Relaxed structures: WTaTe4

Biaxial strain was applied to WTaTe4 in the (0001) plane. Positive strain is tensile. The atoms and the rest of the lattice relaxed, so that the only stress is the imposed one.

WTaTe4 (P-6m2), -1.5% biaxial strain in the (0001) plane, relaxed in rev-vdW-DF2 (VASP):
{"group": "P-6m2", "cell": {"a": 3.551, "c": 14.077}, "sites": [["Ta", "1b", 0, 0, 0.5], ["Te", "2g", 0, 0, 0.1291], ["Te", "2i", "2/3", "1/3", 0.3663], ["W", "1e", "2/3", "1/3", 0]]}

WTaTe4 (P-6m2), +1.5% biaxial strain in the (0001) plane, relaxed in rev-vdW-DF2 (VASP):
{"group": "P-6m2", "cell": {"a": 3.659, "c": 13.833}, "sites": [["Ta", "1b", 0, 0, 0.5], ["Te", "2g", 0, 0, 0.1283], ["Te", "2i", "2/3", "1/3", 0.3671], ["W", "1e", "2/3", "1/3", 0]]}

WTaTe4 (P-6m2), +3% biaxial strain in the (0001) plane, relaxed in rev-vdW-DF2 (VASP):
{"group": "P-6m2", "cell": {"a": 3.713, "c": 13.709}, "sites": [["Ta", "1b", 0, 0, 0.5], ["Te", "2g", 0, 0, 0.128], ["Te", "2i", "2/3", "1/3", 0.3674], ["W", "1e", "2/3", "1/3", 0]]}

WTaTe4 (P-6m2), +3% biaxial strain in the (0001) plane, other dimensions held, relaxed in rev-vdW-DF2 (VASP):
{"group": "P-6m2", "cell": {"a": 3.713, "c": 13.96}, "sites": [["Ta", "1b", 0, 0, 0.5], ["Te", "2g", 0, 0, 0.126], ["Te", "2i", "2/3", "1/3", 0.3694], ["W", "1e", "2/3", "1/3", 0]]}
